W4MoS10 (Cm)

The starting structure is that of WS2 (R3m), with 1/5 of the W replaced by Mo in one ordered arrangement.

The geometry is from PBE+D3(BJ) (420 eV cutoff) under symmetry constraints. Single-point runs followed with the hybrid HSE06+D3(BJ)-ATM.

Computing times, on virtual CPUs of a shared Intel Xeon (Granite Rapids) server
Method | k-points | One run
PBE+D3(BJ) | 8×8×8 | 3.6 min on 16 CPUs
HSE06+D3(BJ)-ATM | 5×5×5 | 27 min on 8 CPUs
One run is the wall time to compute the 15-atom cell from scratch, at fixed geometry with those k-points, plus any analysis of its bands, orbitals and charges, which differs between methods.

The HSE06+D3(BJ)-ATM k-mesh misses a band edge, which was reached by a step of 0.09 eV along the PBE+D3(BJ) bands. Spin-orbit coupling is left out of the properties listed below, though the crystal holds W. The formation energy's elemental references include the S8 molecule.

The crystal is monoclinic (Cm). Its primitive cell in fractional coordinates:
a, b, c = 3.157, 6.302, 13.761 Å; α, β, γ = 80.08°, 96.59°, 104.51°
S 0.8106 0.7371 0.8841
S 0.0539 0.2586 0.8493
S 0.2107 0.7374 0.6839
S 0.4538 0.2584 0.6492
S 0.611 0.7379 0.4842
S 0.8538 0.258 0.4497
S 0.0113 0.7381 0.2844
S 0.2539 0.258 0.2498
S 0.4107 0.7373 0.0842
S 0.6539 0.2585 0.0494
Mo 0.1994 0.9981 0.4007
W 0.399 0.9979 0.8
W 0.7988 0.998 0.5997
W 0.5992 0.9981 0.2002
W 0.999 0.998 0

Band gap (eV): PBE+D3(BJ) gives 0.87, HSE06+D3(BJ)-ATM gives 1.39
Formation energy (eV/atom): PBE+D3(BJ) gives −0.972
Volume per atom (Å³): PBE+D3(BJ) gives 17.36

In PBE+D3(BJ) the gap is indirect; the valence edge is mainly W d and S p; the conduction edge is mainly W d and S p.

At 0 K, the machine-learned potential MACE-MPA-0+D3(BJ) finds no imaginary vibration in a supercell of 30 atoms.